Relaxed structures: Ti3PdSi4

Biaxial strain was applied to Ti3PdSi4 in the (001) plane. Positive strain is tensile. Indices refer to the conventional cell of the ordered crystal (Pm). The atoms and the rest of the lattice relaxed, so that the only stress is the imposed one.

Ti3PdSi4 (Pm), -2% biaxial strain in the (001) plane, relaxed in PBEsol (VASP):
{"group": "Pm", "cell": {"a": 4.831, "b": 3.598, "c": 6.624, "beta": 90.46}, "sites": [["Pd", "1a", 0.6243, 0, 0.3404], ["Si", "1a", 0.1479, 0, 0.4484], ["Si", "1a", 0.3539, 0, 0.9514], ["Si", "1b", 0.6465, 0.5, 0.0517], ["Si", "1b", 0.8484, 0.5, 0.5384], ["Ti", "1a", 0.8797, 0, 0.8105], ["Ti", "1b", 0.137, 0.5, 0.1738], ["Ti", "1b", 0.3623, 0.5, 0.6853]]}

Ti3PdSi4 (Pm), -1% biaxial strain in the (001) plane, relaxed in r2SCAN (VASP):
{"group": "Pm", "cell": {"a": 4.89, "b": 3.632, "c": 6.655, "beta": 90.09}, "sites": [["Pd", "1a", 0.625, 0, 0.3453], ["Si", "1a", 0.1454, 0, 0.4461], ["Si", "1a", 0.3581, 0, 0.9489], ["Si", "1b", 0.6417, 0.5, 0.0533], ["Si", "1b", 0.8508, 0.5, 0.5402], ["Ti", "1a", 0.8833, 0, 0.8134], ["Ti", "1b", 0.1346, 0.5, 0.1708], ["Ti", "1b", 0.3612, 0.5, 0.6821]]}

Ti3PdSi4 (Pm), -1% biaxial strain in the (001) plane, relaxed in PBEsol (VASP):
{"group": "Pm", "cell": {"a": 4.88, "b": 3.635, "c": 6.518, "beta": 90.53}, "sites": [["Pd", "1a", 0.6238, 0, 0.3391], ["Si", "1a", 0.1466, 0, 0.4478], ["Si", "1a", 0.3566, 0, 0.9503], ["Si", "1b", 0.6454, 0.5, 0.0532], ["Si", "1b", 0.8487, 0.5, 0.5397], ["Ti", "1a", 0.8807, 0, 0.8155], ["Ti", "1b", 0.1368, 0.5, 0.1725], ["Ti", "1b", 0.3614, 0.5, 0.6819]]}

Ti3PdSi4 (Pm), +1% biaxial strain in the (001) plane, relaxed in r2SCAN (VASP):
{"group": "Pm", "cell": {"a": 4.989, "b": 3.705, "c": 6.453, "beta": 90.02}, "sites": [["Pd", "1a", 0.6281, 0, 0.3385], ["Si", "1a", 0.1458, 0, 0.4455], ["Si", "1a", 0.3621, 0, 0.9469], ["Si", "1b", 0.6382, 0.5, 0.056], ["Si", "1b", 0.8509, 0.5, 0.5437], ["Ti", "1a", 0.8843, 0, 0.8259], ["Ti", "1b", 0.1313, 0.5, 0.1685], ["Ti", "1b", 0.3594, 0.5, 0.675]]}

Ti3PdSi4 (Pm), +1% biaxial strain in the (001) plane, relaxed in PBEsol (VASP):
{"group": "Pm", "cell": {"a": 4.979, "b": 3.709, "c": 6.328, "beta": 90.53}, "sites": [["Pd", "1a", 0.6258, 0, 0.3363], ["Si", "1a", 0.1466, 0, 0.4467], ["Si", "1a", 0.36, 0, 0.9481], ["Si", "1b", 0.6421, 0.5, 0.056], ["Si", "1b", 0.8498, 0.5, 0.5422], ["Ti", "1a", 0.8814, 0, 0.8257], ["Ti", "1b", 0.1343, 0.5, 0.1698], ["Ti", "1b", 0.3601, 0.5, 0.6752]]}

Ti3PdSi4 (Pm), +2% biaxial strain in the (001) plane, relaxed in r2SCAN (VASP) (doubtful):
{"group": "Pm", "cell": {"a": 5.038, "b": 3.742, "c": 6.367, "beta": 90.0}, "sites": [["Pd", "1a", 0.6301, 0, 0.336], ["Si", "1a", 0.1465, 0, 0.4452], ["Si", "1a", 0.3632, 0, 0.9463], ["Si", "1b", 0.6364, 0.5, 0.0573], ["Si", "1b", 0.8515, 0.5, 0.5448], ["Ti", "1a", 0.8842, 0, 0.8306], ["Ti", "1b", 0.1292, 0.5, 0.1675], ["Ti", "1b", 0.3589, 0.5, 0.6723]]}

Ti3PdSi4 (Pm), +2% biaxial strain in the (001) plane, relaxed in PBEsol (VASP):
{"group": "Pm", "cell": {"a": 5.028, "b": 3.745, "c": 6.245, "beta": 90.51}, "sites": [["Pd", "1a", 0.6277, 0, 0.3355], ["Si", "1a", 0.1474, 0, 0.446], ["Si", "1a", 0.3609, 0, 0.9472], ["Si", "1b", 0.6404, 0.5, 0.0574], ["Si", "1b", 0.8505, 0.5, 0.5432], ["Ti", "1a", 0.8813, 0, 0.83], ["Ti", "1b", 0.1324, 0.5, 0.1683], ["Ti", "1b", 0.3594, 0.5, 0.6723]]}

Ti3PdSi4 (Pm), +2% biaxial strain in the (001) plane, other dimensions held, relaxed in r2SCAN (VASP):
{"group": "Pm", "cell": {"a": 5.038, "b": 3.742, "c": 6.55, "beta": 90.11}, "sites": [["Pd", "1a", 0.6299, 0, 0.3437], ["Si", "1a", 0.1459, 0, 0.4444], ["Si", "1a", 0.3619, 0, 0.9457], ["Si", "1b", 0.6372, 0.5, 0.0567], ["Si", "1b", 0.8506, 0.5, 0.5435], ["Ti", "1a", 0.8843, 0, 0.8236], ["Ti", "1b", 0.1321, 0.5, 0.168], ["Ti", "1b", 0.3581, 0.5, 0.6745]]}

Ti3PdSi4 (Pm), +2% biaxial strain in the (001) plane, other dimensions held, relaxed in PBEsol (VASP):
{"group": "Pm", "cell": {"a": 5.028, "b": 3.745, "c": 6.419, "beta": 90.56}, "sites": [["Pd", "1a", 0.6262, 0, 0.3387], ["Si", "1a", 0.1468, 0, 0.446], ["Si", "1a", 0.3602, 0, 0.9477], ["Si", "1b", 0.6416, 0.5, 0.057], ["Si", "1b", 0.8493, 0.5, 0.5417], ["Ti", "1a", 0.8819, 0, 0.824], ["Ti", "1b", 0.1349, 0.5, 0.1695], ["Ti", "1b", 0.3592, 0.5, 0.6753]]}
